Crystal record: Sc2GaAl (Pmma)

The starting structure is a calculated one from the Alexandria database (agm003626561).

Structure relaxed by r2SCAN in our DFT code. Relaxed separately: PBEsol (our DFT code).

Computing times, on virtual CPUs of a shared AMD EPYC server
Method | k-points | One run
r2SCAN (our DFT code) | 9×12×4 | 68 s on 1 CPU
PBEsol (our DFT code) | 9×12×4 | 42 s on 1 CPU
MS2 (GPAW) | 9×12×4 | not given
HSE06 (our DFT code) | 7×10×3 | 40 s on 4 CPUs
One run is the wall time to compute the 8-atom cell from scratch, at fixed geometry with those k-points, plus any analysis of its bands, orbitals and charges, which differs between methods.

The resistivity is only the part that phonons cause in a perfect, ordered crystal, by the Boltzmann equation with harmonic phonons and no thermal expansion. In tests, half of 74 compounds measured 1.1 to 2 times r2SCAN's value, or 1.2 to 2.1 times PBEsol's, in part from their defects. A quarter measured more, carbides often several times as much, and a few about a third less than was computed. The mean over directions is the inverse of the mean conductivity, and is near a polycrystal's value.

The crystal is orthorhombic (Pmma). Its primitive cell in POSCAR format:
Sc2GaAl
1.0
4.7355 0 0
0 3.3682 0
0 0 9.479
Al Sc Ga
2 4 2
Direct
0.75 0.5 0.3796
0.25 0.5 0.6204
0.75 0 0.1222
0.25 0 0.8778
0.75 0 0.6299
0.25 0 0.3701
0.75 0.5 0.8734
0.25 0.5 0.1266

Property | r2SCAN | PBEsol
Formation energy (eV/atom) | −0.568 | −0.552
Volume per atom (Å³) | 18.90 | 18.43
Resistivity from phonons at 300 K (mean over directions), in μΩ cm | 22.9 | 21.7
Bulk modulus (GPa) | n/a | 82

It has no band gap in r2SCAN, and the states at the Fermi level are mainly Sc d. It has none in HSE06 either. LDA in the program GPAW has no result, as it didn't converge within the allowed steps.

At 0 K, r2SCAN finds no imaginary vibration in a supercell of 192 atoms, though the machine-learned potential SevenNet-0 finds it unstable, with imaginary vibration at the zone centre (down to 27i cm⁻¹).